Relaxed structures: CdZnO2

A uniaxial stress strained CdZnO2 along [100]. Positive strain is tensile. Indices refer to the conventional cell of the ordered crystal (P-4m2). The atoms and the rest of the lattice relaxed, so that the only stress is the imposed one.

CdZnO2 (P-4m2), -1.5% uniaxial strain along [100], relaxed in PBE (Quantum ESPRESSO):
{"group": "Pmm2", "cell": {"a": 3.366, "b": 3.411, "c": 5.024}, "sites": [["Cd", "1a", 0, 0, 0.9985], ["O", "1b", 0, 0.5, 0.7173], ["O", "1c", 0.5, 0, 0.2854], ["Zn", "1d", 0.5, 0.5, 0.4987]]}

CdZnO2 (P-4m2), -0.75% uniaxial strain along [100], relaxed in PBE (Quantum ESPRESSO):
{"group": "Pmm2", "cell": {"a": 3.392, "b": 3.414, "c": 4.993}, "sites": [["Cd", "1a", 0, 0, 0.9992], ["O", "1b", 0, 0.5, 0.7164], ["O", "1c", 0.5, 0, 0.285], ["Zn", "1d", 0.5, 0.5, 0.4994]]}

CdZnO2 (P-4m2), +0.75% uniaxial strain along [100], relaxed in PBE (Quantum ESPRESSO):
{"group": "Pmm2", "cell": {"a": 3.42, "b": 3.443, "c": 4.924}, "sites": [["Cd", "1a", 0, 0, 0.9992], ["O", "1b", 0, 0.5, 0.7158], ["O", "1c", 0.5, 0, 0.2857], ["Zn", "1d", 0.5, 0.5, 0.4994]]}

CdZnO2 (P-4m2), +1.5% uniaxial strain along [100], relaxed in PBE (Quantum ESPRESSO):
{"group": "Pmm2", "cell": {"a": 3.424, "b": 3.469, "c": 4.891}, "sites": [["Cd", "1a", 0, 0, 0.9984], ["O", "1b", 0, 0.5, 0.7161], ["O", "1c", 0.5, 0, 0.2867], ["Zn", "1d", 0.5, 0.5, 0.4988]]}

CdZnO2 (P-4m2), +1.5% uniaxial strain along [100], other dimensions held, relaxed in PBE (Quantum ESPRESSO):
{"group": "Pmm2", "cell": {"a": 3.417, "b": 3.469, "c": 4.96}, "sites": [["Cd", "1a", 0, 0, 0.9983], ["O", "1b", 0, 0.5, 0.7169], ["O", "1c", 0.5, 0, 0.2861], ["Zn", "1d", 0.5, 0.5, 0.4987]]}
